Crystal record: Pd5Ag2Sb (I4/mmm)

Pd5Ag2Sb was built from Pd5Cu2Sb (I4/mmm) by replacing Cu by Ag.

Method
Structure relaxed by PBEsol in our DFT code. Also run on that structure: the hybrid HSE06 (our DFT code). Relaxed separately: the machine-learned potential PET-OMat-S and r2SCAN (VASP).

Computing times, on virtual CPUs of a shared AMD EPYC server
Method | k-points | One run
PBEsol (our DFT code) | 10×10×10 | 46 s on 1 CPU
OFR2 (VASP) | 10×10×10 | not given
r2SCAN (VASP) | 10×10×10 | not given
HSE06 (our DFT code) | 8×8×8 | 60 s on 12 CPUs
PET-OMat-S | n/a | under 1 s on 1 CPU
PBEsol+DMFT (w2dynamics) | 8×8×8 | not given
One run is the wall time to compute the 8-atom cell from scratch, at fixed geometry with those k-points, plus any analysis of its bands, orbitals and charges, which differs between methods. DMFT's k-points and times are for primitive cells, which can have fewer atoms, and one run covers its bands and all the iterations of its loop.

HSE06 tends to make a metal's bands too wide and its moments too large, so a GGA is often nearer to measurement. The density of states is a broadened average over interpolated bands, and can be 20% or more from the value at the Fermi level itself.

Structure
The crystal is tetragonal (I4/mmm). Its primitive cell in extended XYZ format, in Å:
8
Lattice="0 -4.077 0 -4.077 0 0 2.0385 -2.0385 -7.538" pbc="T T T"
Ag -2.039 -2.038 -3.779
Ag 0 -4.077 -3.759
Pd 0 0 0
Pd -2.039 -4.077 -5.687
Pd 0 -2.039 -1.851
Pd 0 -2.038 -5.687
Pd -2.038 -4.077 -1.851
Sb -2.038 -2.038 0

Stability
At 0 K, PBEsol finds no imaginary vibration at the zone centre.

Properties
Property | Method and value
Formation energy (eV/atom) | PBEsol gives −0.250, PET-OMat-S gives −0.249, r2SCAN gives −0.252
Volume per atom (Å³) | PBEsol gives 15.66, PET-OMat-S gives 16.53, r2SCAN gives 16.14
Bulk modulus (GPa) | PBEsol gives 166, PET-OMat-S gives 130
Density of states at E_F (states/eV per atom) | PBEsol gives 0.45, HSE06 gives 0.31, r2SCAN gives 0.42
Shear modulus (GPa) | PBEsol gives 47, PET-OMat-S gives 38
Debye temperature from elasticity (K) | PBEsol gives 271, PET-OMat-S gives 246
Highest phonon at Γ (cm⁻¹) | PBEsol gives 210, PET-OMat-S gives 192

It has no band gap in PBEsol. It has none in HSE06 either. Dynamical mean-field theory (PBEsol+DMFT in w2dynamics; U = 5.1 eV and J = 0.7 eV on Pd d; a static U of 2 eV on Sb p) describes the paramagnet at 600 K. Such results depend on U and J, and some true Mott insulators stay metals. The paramagnet is a Fermi liquid. It has a mass enhancement of 1.0 and no large unscreened d moment.